Relaxed structures: Zr4Co24GaSi13

A second Ga atom was put on Si sites at different distances from the first, in Ga-doped Zr2Co12Si7. All runs used one cell of 42 atoms, in which the atoms and the lattice relaxed.

Zr4Co24GaSi13 (P-6), relaxed in r2SCAN:
{"group": "P-6", "cell": {"a": 8.989, "c": 7.124}, "sites": [["Co", "3j", 0.1049, 0.713, 0], ["Co", "3j", 0.378, 0.1771, 0], ["Co", "3k", 0.1034, 0.7114, 0.5], ["Co", "3k", 0.3884, 0.1815, 0.5], ["Co", "6l", 0.0483, 0.2803, 0.2506], ["Co", "6l", 0.5346, 0.4438, 0.254], ["Ga", "1e", "2/3", "1/3", 0], ["Si", "1f", "2/3", "1/3", 0.5], ["Si", "3j", 0.0681, 0.4483, 0], ["Si", "3k", 0.0717, 0.4485, 0.5], ["Si", "6l", 0.2602, 0.2202, 0.2511], ["Zr", "1a", 0, 0, 0], ["Zr", "1b", 0, 0, 0.5], ["Zr", "2h", "1/3", "2/3", 0.2487]]}

Zr4Co24GaSi13 (P-6), relaxed in PBEsol:
{"group": "P-6", "cell": {"a": 8.965, "c": 7.103}, "sites": [["Co", "3j", 0.1766, 0.7991, 0], ["Co", "3j", 0.3921, 0.1061, 0], ["Co", "3k", 0.1812, 0.7933, 0.5], ["Co", "3k", 0.3923, 0.1045, 0.5], ["Co", "6l", 0.0937, 0.5368, 0.2539], ["Co", "6l", 0.2796, 0.2319, 0.2507], ["Ga", "1c", "1/3", "2/3", 0], ["Si", "1d", "1/3", "2/3", 0.5], ["Si", "3j", 0.4493, 0.3816, 0], ["Si", "3k", 0.4493, 0.378, 0.5], ["Si", "6l", 0.0397, 0.2604, 0.2511], ["Zr", "1a", 0, 0, 0], ["Zr", "1b", 0, 0, 0.5], ["Zr", "2i", "2/3", "1/3", 0.2489]]}

Zr2Co12GaSi6 (Pm), close pair, relaxed in r2SCAN:
{"group": "Pm", "cell": {"a": 8.996, "b": 7.138, "c": 9.003, "beta": 119.89}, "sites": [["Co", "1a", 0.0991, 0, 0.3892], ["Co", "1a", 0.2856, 0, 0.8935], ["Co", "1a", 0.375, 0, 0.1946], ["Co", "1a", 0.6198, 0, 0.7256], ["Co", "1a", 0.7974, 0, 0.1775], ["Co", "1a", 0.8231, 0, 0.6225], ["Co", "1b", 0.1029, 0.5, 0.3922], ["Co", "1b", 0.2883, 0.5, 0.8959], ["Co", "1b", 0.3882, 0.5, 0.2056], ["Co", "1b", 0.6077, 0.5, 0.7111], ["Co", "1b", 0.7927, 0.5, 0.1818], ["Co", "1b", 0.8203, 0.5, 0.613], ["Co", "2c", 0.0484, 0.2499, 0.7672], ["Co", "2c", 0.2295, 0.2533, 0.2763], ["Co", "2c", 0.5341, 0.2542, 0.091], ["Co", "2c", 0.5626, 0.2622, 0.4618], ["Co", "2c", 0.7206, 0.2511, 0.9531], ["Co", "2c", 0.9057, 0.2545, 0.4428], ["Ga", "1a", 0.3864, 0, 0.4553], ["Ga", "1a", 0.6643, 0, 0.3337], ["Si", "1a", 0.067, 0, 0.6182], ["Si", "1a", 0.5512, 0, 0.9335], ["Si", "1b", 0.071, 0.5, 0.6228], ["Si", "1b", 0.3762, 0.5, 0.4478], ["Si", "1b", 0.5522, 0.5, 0.9289], ["Si", "1b", 0.6671, 0.5, 0.3341], ["Si", "2c", 0.2591, 0.2521, 0.0385], ["Si", "2c", 0.7803, 0.2524, 0.7399], ["Si", "2c", 0.9594, 0.2513, 0.2208], ["Zr", "1a", 0.0002, 0, 0.0007], ["Zr", "1b", 0, 0.5, 0.0008], ["Zr", "2c", 0.3326, 0.2503, 0.6695]]}

Zr2Co12GaSi6 (Pm), close pair, relaxed in PBEsol:
{"group": "Pm", "cell": {"a": 8.971, "b": 7.115, "c": 8.982, "beta": 119.9}, "sites": [["Co", "1a", 0.1006, 0, 0.3896], ["Co", "1a", 0.2848, 0, 0.8927], ["Co", "1a", 0.3743, 0, 0.1952], ["Co", "1a", 0.6197, 0, 0.727], ["Co", "1a", 0.7975, 0, 0.177], ["Co", "1a", 0.8235, 0, 0.6227], ["Co", "1b", 0.1039, 0.5, 0.3925], ["Co", "1b", 0.2876, 0.5, 0.8949], ["Co", "1b", 0.3876, 0.5, 0.2056], ["Co", "1b", 0.6071, 0.5, 0.7116], ["Co", "1b", 0.7929, 0.5, 0.1813], ["Co", "1b", 0.8204, 0.5, 0.6131], ["Co", "2c", 0.0478, 0.2501, 0.7672], ["Co", "2c", 0.2296, 0.2529, 0.2759], ["Co", "2c", 0.5362, 0.2542, 0.0939], ["Co", "2c", 0.5628, 0.2616, 0.4595], ["Co", "2c", 0.7212, 0.2513, 0.9537], ["Co", "2c", 0.9034, 0.2542, 0.4423], ["Ga", "1a", 0.3879, 0, 0.4569], ["Ga", "1a", 0.6643, 0, 0.3336], ["Si", "1a", 0.0671, 0, 0.6172], ["Si", "1a", 0.5501, 0, 0.9339], ["Si", "1b", 0.0708, 0.5, 0.6216], ["Si", "1b", 0.3773, 0.5, 0.4486], ["Si", "1b", 0.5513, 0.5, 0.9292], ["Si", "1b", 0.6671, 0.5, 0.3337], ["Si", "2c", 0.2591, 0.2521, 0.0381], ["Si", "2c", 0.7796, 0.2524, 0.7395], ["Si", "2c", 0.9597, 0.2513, 0.2212], ["Zr", "1a", 0.9999, 0, 0.0004], ["Zr", "1b", 0.9998, 0.5, 0.0006], ["Zr", "2c", 0.3327, 0.2504, 0.6694]]}

Zr2Co12GaSi6 (P1), middle pair, relaxed in r2SCAN:
42
Lattice="0.0033 -0.0001 7.1437 8.9993 -0.0018 0.0041 -4.5012 7.8012 -0.0021" pbc="T T T"
Co 6.404 1.373 0.006
Co 2.266 5.571 0.009
Si 0.766 7.276 0.007
Ga 2.133 0.315 1.797
Co 4.462 0.75 1.827
Si 7.657 1.715 1.798
Co 0.809 2.262 1.786
Co 6.161 3.424 1.822
Co 2.926 3.628 1.818
Zr -0.01 5.206 1.777
Si 3.703 5.769 1.795
Co -3.015 5.916 1.787
Co 2.206 7.423 1.791
Co 6.335 1.406 3.578
Co 2.573 1.645 3.617
Si 4.512 2.592 3.579
Co -0.836 3.06 3.575
Si 1.372 3.511 3.576
Si -2.162 4.85 3.577
Co 4.611 4.759 3.578
Co 2.277 5.555 3.567
Co -1.42 6.972 3.601
Si 0.791 7.243 3.569
Zr 4.477 7.794 3.59
Si 2.157 0.306 5.345
Co 4.412 0.707 5.33
Co 6.176 3.453 5.33
Co 2.905 3.634 5.333
Si 7.647 1.72 5.355
Co 0.82 2.193 5.351
Zr 0.003 5.212 5.366
Si 3.684 5.762 5.352
Co -3.028 5.985 5.351
Co 2.196 7.42 5.357
Co 2.501 1.596 7.093
Ga 4.51 2.591 7.137
Co -0.821 3.06 7.139
Si 1.406 3.512 7.139
Si -2.181 4.821 7.136
Co 4.602 4.84 7.14
Co -1.436 6.963 7.111
Zr 4.484 7.795 7.13

Zr2Co12GaSi6 (P1), middle pair, relaxed in PBEsol:
42
Lattice="0.0033 -0.0002 7.1226 8.9734 -0.0012 0.0041 -4.4878 7.7828 -0.0023" pbc="T T T"
Co 6.387 1.365 0.005
Co 2.253 5.565 0.009
Si 0.755 7.259 0.009
Ga 2.131 0.311 1.792
Co 4.455 0.778 1.818
Si 7.635 1.716 1.793
Co 0.812 2.249 1.781
Co 6.121 3.411 1.812
Co 2.938 3.599 1.809
Zr -0.01 5.192 1.773
Si 3.689 5.753 1.79
Co -3.009 5.903 1.783
Co 2.203 7.411 1.787
Co 6.319 1.4 3.568
Co 2.561 1.641 3.606
Si 4.499 2.587 3.575
Co -0.825 3.054 3.565
Si 1.376 3.511 3.564
Si -2.153 4.828 3.566
Co 4.599 4.753 3.568
Co 2.264 5.549 3.556
Co -1.42 6.947 3.59
Si 0.779 7.229 3.557
Zr 4.466 7.777 3.578
Si 2.152 0.303 5.33
Co 4.405 0.721 5.317
Si 7.626 1.717 5.339
Co 0.82 2.182 5.335
Co 6.142 3.442 5.317
Co 2.909 3.611 5.319
Zr 0.004 5.2 5.349
Si 3.67 5.75 5.336
Co -3.025 5.972 5.335
Co 2.192 7.407 5.34
Co 2.487 1.594 7.073
Ga 4.497 2.586 7.108
Co -0.809 3.053 7.117
Si 1.407 3.514 7.118
Si -2.169 4.801 7.114
Co 4.592 4.833 7.119
Co -1.435 6.938 7.09
Zr 4.474 7.777 7.11

Zr2Co12GaSi6 (Pm), far pair, relaxed in r2SCAN:
{"group": "Pm", "cell": {"a": 9.002, "b": 7.137, "c": 9.004, "beta": 119.96}, "sites": [["Co", "1a", 0.1054, 0, 0.7134], ["Co", "1a", 0.2871, 0, 0.3922], ["Co", "1a", 0.3777, 0, 0.1764], ["Co", "1a", 0.6079, 0, 0.8954], ["Co", "1a", 0.7998, 0, 0.6216], ["Co", "1a", 0.8228, 0, 0.2007], ["Co", "1b", 0.1044, 0.5, 0.7122], ["Co", "1b", 0.2775, 0.5, 0.3803], ["Co", "1b", 0.3876, 0.5, 0.1807], ["Co", "1b", 0.6108, 0.5, 0.9036], ["Co", "1b", 0.798, 0.5, 0.6136], ["Co", "1b", 0.8184, 0.5, 0.2091], ["Co", "2c", 0.0472, 0.2501, 0.2795], ["Co", "2c", 0.2326, 0.2509, 0.9515], ["Co", "2c", 0.538, 0.2486, 0.4377], ["Co", "2c", 0.5572, 0.254, 0.0943], ["Co", "2c", 0.7237, 0.2475, 0.7707], ["Co", "2c", 0.9092, 0.2538, 0.4659], ["Ga", "1a", 0.6672, 0, 0.3328], ["Ga", "1b", 0.5443, 0.5, 0.6192], ["Si", "1a", 0.0673, 0, 0.4476], ["Si", "1a", 0.3809, 0, 0.9332], ["Si", "1a", 0.552, 0, 0.6196], ["Si", "1b", 0.0711, 0.5, 0.4488], ["Si", "1b", 0.3778, 0.5, 0.9289], ["Si", "1b", 0.6661, 0.5, 0.3353], ["Si", "2c", 0.2602, 0.2497, 0.2196], ["Si", "2c", 0.7794, 0.2511, 0.0407], ["Si", "2c", 0.961, 0.2505, 0.7405], ["Zr", "1a", 0.9991, 0, 0.9997], ["Zr", "1b", 0.9993, 0.5, 0.9996], ["Zr", "2c", 0.3302, 0.2468, 0.6678]]}

Zr2Co12GaSi6 (Pm), far pair, relaxed in PBEsol:
{"group": "Pm", "cell": {"a": 8.979, "b": 7.116, "c": 8.979, "beta": 119.96}, "sites": [["Co", "1a", 0.176, 0, 0.3776], ["Co", "1a", 0.2007, 0, 0.8235], ["Co", "1a", 0.3927, 0, 0.2865], ["Co", "1a", 0.6221, 0, 0.7995], ["Co", "1a", 0.714, 0, 0.1063], ["Co", "1a", 0.8942, 0, 0.6075], ["Co", "1b", 0.1805, 0.5, 0.3874], ["Co", "1b", 0.2087, 0.5, 0.8187], ["Co", "1b", 0.3804, 0.5, 0.2762], ["Co", "1b", 0.6144, 0.5, 0.7977], ["Co", "1b", 0.7128, 0.5, 0.1052], ["Co", "1b", 0.9022, 0.5, 0.6104], ["Co", "2c", 0.0968, 0.2538, 0.5579], ["Co", "2c", 0.279, 0.2501, 0.0468], ["Co", "2c", 0.4373, 0.2488, 0.5407], ["Co", "2c", 0.4637, 0.2536, 0.9061], ["Co", "2c", 0.7706, 0.2481, 0.724], ["Co", "2c", 0.9521, 0.2509, 0.2325], ["Ga", "1a", 0.3327, 0, 0.6675], ["Ga", "1b", 0.6177, 0.5, 0.5428], ["Si", "1a", 0.4487, 0, 0.0673], ["Si", "1a", 0.6187, 0, 0.5509], ["Si", "1a", 0.933, 0, 0.3818], ["Si", "1b", 0.3354, 0.5, 0.6663], ["Si", "1b", 0.4497, 0.5, 0.0705], ["Si", "1b", 0.9292, 0.5, 0.3788], ["Si", "2c", 0.0404, 0.251, 0.7791], ["Si", "2c", 0.2202, 0.2496, 0.2606], ["Si", "2c", 0.7404, 0.2505, 0.9613], ["Zr", "1a", 0.9998, 0, 0.9993], ["Zr", "1b", 0.9999, 0.5, 0.9997], ["Zr", "2c", 0.6678, 0.247, 0.3303]]}

Zr2Co12Si7 (P-6), relaxed in r2SCAN:
{"group": "P-6", "cell": {"a": 8.968, "c": 3.557}, "sites": [["Co", "3j", 0.1036, 0.7116, 0], ["Co", "3j", 0.3879, 0.1819, 0], ["Co", "3k", 0.0472, 0.2798, 0.5], ["Co", "3k", 0.5377, 0.4413, 0.5], ["Si", "1e", "2/3", "1/3", 0], ["Si", "3j", 0.0698, 0.4482, 0], ["Si", "3k", 0.2607, 0.2207, 0.5], ["Zr", "1a", 0, 0, 0], ["Zr", "1d", "1/3", "2/3", 0.5]]}
